Relaxed structures: Mg2TaPt3

Films of Mg2TaPt3 were cut with (110) or (101) faces. Each has the bulk's composition, and bare surfaces. Indices refer to the conventional cell of the ordered crystal (P4/mmm). On the tetragonal axes of the simpler crystal in which Mg and Ta aren't told apart, (110) is of the type {110} and (101) is of the type {301}. The in-plane lattice was held at the bulk's, and all atoms relaxed.

Mg2TaPt3 (P4/mmm), relaxed in PBEsol:
{"group": "P4/mmm", "cell": {"a": 2.878, "c": 11.276}, "sites": [["Mg", "2g", 0, 0, 0.3395], ["Pt", "1d", 0.5, 0.5, 0.5], ["Pt", "2h", 0.5, 0.5, 0.1692], ["Ta", "1a", 0, 0, 0]]}

Mg2TaPt3 (P4/mmm), relaxed in r2SCAN+SOC:
{"group": "P4/mmm", "cell": {"a": 2.889, "c": 11.274}, "sites": [["Mg", "2g", 0, 0, 0.34], ["Pt", "1d", 0.5, 0.5, 0.5], ["Pt", "2h", 0.5, 0.5, 0.1702], ["Ta", "1a", 0, 0, 0]]}

The (110) surface of Mg2TaPt3 (P4/mmm), 8.1 Å film, relaxed in r2SCAN:
24
Lattice="11.2423 0 0 0 4.095 0 0 0 19.1014" pbc="T T F"
Mg 3.76 2.047 6.186
Mg 7.482 2.047 6.186
Pt 1.738 0 6.514
Pt 5.621 0 6.539
Pt 9.504 0 6.514
Ta 0 2.047 6.572
Mg 3.806 0 8.462
Mg 7.436 0 8.462
Pt 1.921 2.047 8.516
Pt 5.621 2.047 8.493
Pt 9.322 2.047 8.516
Ta 0 0 8.596
Ta 0 2.047 10.505
Pt 1.921 0 10.585
Pt 5.621 0 10.608
Pt 9.322 0 10.585
Mg 3.806 2.047 10.64
Mg 7.436 2.047 10.64
Ta 0 0 12.529
Pt 1.738 2.047 12.587
Pt 5.621 2.047 12.563
Pt 9.504 2.047 12.587
Mg 3.76 0 12.915
Mg 7.482 0 12.915

The (110) surface of Mg2TaPt3 (P4/mmm), 8.1 Å film, relaxed in PBEsol:
24
Lattice="11.2759 0 0 0 4.0693 0 0 0 19.1014" pbc="T T F"
Mg 3.768 2.035 6.193
Mg 7.508 2.035 6.193
Pt 1.749 0 6.532
Pt 9.527 0 6.532
Pt 5.638 0 6.574
Ta 0 2.035 6.584
Mg 3.805 0 8.471
Mg 7.471 0 8.471
Pt 1.905 2.035 8.524
Pt 5.638 2.035 8.505
Pt 9.371 2.035 8.524
Ta 0 0 8.594
Ta 0 2.035 10.508
Pt 1.905 0 10.578
Pt 5.638 0 10.597
Pt 9.371 0 10.578
Mg 3.805 2.035 10.63
Mg 7.471 2.035 10.63
Ta 0 0 12.517
Pt 5.638 2.035 12.527
Pt 1.749 2.035 12.569
Pt 9.527 2.035 12.569
Mg 3.768 0 12.909
Mg 7.508 0 12.909

The (110) surface of Mg2TaPt3 (P4/mmm), 8.1 Å film, relaxed in r2SCAN+SOC:
24
Lattice="11.2739 0 0 0 4.0851 0 0 0 19.1014" pbc="T T F"
Mg 3.766 2.043 6.195
Mg 7.508 2.043 6.195
Pt 1.739 0 6.527
Pt 9.534 0 6.527
Ta 0 2.043 6.549
Pt 5.637 0 6.56
Mg 3.808 0 8.468
Mg 7.466 0 8.468
Pt 1.91 2.043 8.516
Pt 5.637 2.043 8.496
Pt 9.364 2.043 8.516
Ta 0 0 8.588
Ta 0 2.043 10.513
Pt 1.91 0 10.585
Pt 5.637 0 10.605
Pt 9.364 0 10.585
Mg 3.808 2.043 10.634
Mg 7.466 2.043 10.634
Pt 5.637 2.043 12.541
Ta 0 0 12.553
Pt 1.739 2.043 12.574
Pt 9.534 2.043 12.574
Mg 3.766 0 12.906
Mg 7.508 0 12.906

The (101) surface of Mg2TaPt3 (P4/mmm), 11.1 Å film, relaxed in r2SCAN:
24
Lattice="11.6091 0 0 0 2.8956 0 0 0 23.2529" pbc="T T F"
Pt 1.298 1.448 6.107
Mg 7.545 0 6.457
Pt 5.422 1.448 7.214
Ta 11.378 0 7.645
Mg 3.038 0 7.773
Pt 9.126 1.448 8.19
Mg 6.522 0 9.128
Pt 1.045 1.448 9.551
Pt 4.165 1.448 9.861
Ta 10.32 0 10.329
Pt 7.995 1.448 10.954
Mg 2.504 0 11.428
Mg 5.57 0 11.825
Pt 0.079 1.448 12.299
Ta 9.363 0 12.924
Pt 3.909 1.448 13.392
Pt 7.029 1.448 13.702
Mg 1.552 0 14.125
Pt 10.557 1.448 15.063
Mg 5.035 0 15.48
Ta 8.305 0 15.607
Pt 2.652 1.448 16.039
Mg 0.529 0 16.796
Pt 6.776 1.448 17.146

The (101) surface of Mg2TaPt3 (P4/mmm), 11.1 Å film, relaxed in PBEsol:
24
Lattice="11.6373 0 0 0 2.8774 0 0 0 23.2529" pbc="T T F"
Pt 1.263 1.439 6.133
Mg 7.519 0 6.48
Pt 5.39 1.439 7.268
Ta 11.37 0 7.66
Mg 2.999 0 7.797
Pt 9.122 1.439 8.223
Mg 6.553 0 9.156
Pt 1.02 1.439 9.556
Pt 4.179 1.439 9.865
Ta 10.333 0 10.327
Pt 8.031 1.439 10.976
Mg 2.508 0 11.417
Mg 5.585 0 11.836
Pt 0.063 1.439 12.277
Ta 9.397 0 12.926
Pt 3.914 1.439 13.388
Pt 7.073 1.439 13.697
Mg 1.54 0 14.097
Pt 10.608 1.439 15.03
Mg 5.094 0 15.456
Ta 8.36 0 15.593
Pt 2.704 1.439 15.985
Mg 0.575 0 16.773
Pt 6.83 1.439 17.12

The (101) surface of Mg2TaPt3 (P4/mmm), 11.1 Å film, relaxed in r2SCAN+SOC:
24
Lattice="11.6381 0 0 0 2.8886 0 0 0 23.2529" pbc="T T F"
Pt 1.284 1.444 6.114
Mg 7.534 0 6.469
Pt 5.408 1.444 7.24
Ta 11.387 0 7.647
Mg 3.023 0 7.782
Pt 9.133 1.444 8.198
Mg 6.542 0 9.142
Pt 1.032 1.444 9.551
Pt 4.179 1.444 9.863
Ta 10.338 0 10.328
Pt 8.019 1.444 10.963
Mg 2.51 0 11.42
Mg 5.584 0 11.833
Pt 0.075 1.444 12.29
Ta 9.394 0 12.925
Pt 3.915 1.444 13.39
Pt 7.062 1.444 13.702
Mg 1.552 0 14.111
Pt 10.599 1.444 15.055
Mg 5.071 0 15.471
Ta 8.345 0 15.606
Pt 2.686 1.444 16.013
Mg 0.56 0 16.784
Pt 6.81 1.444 17.139
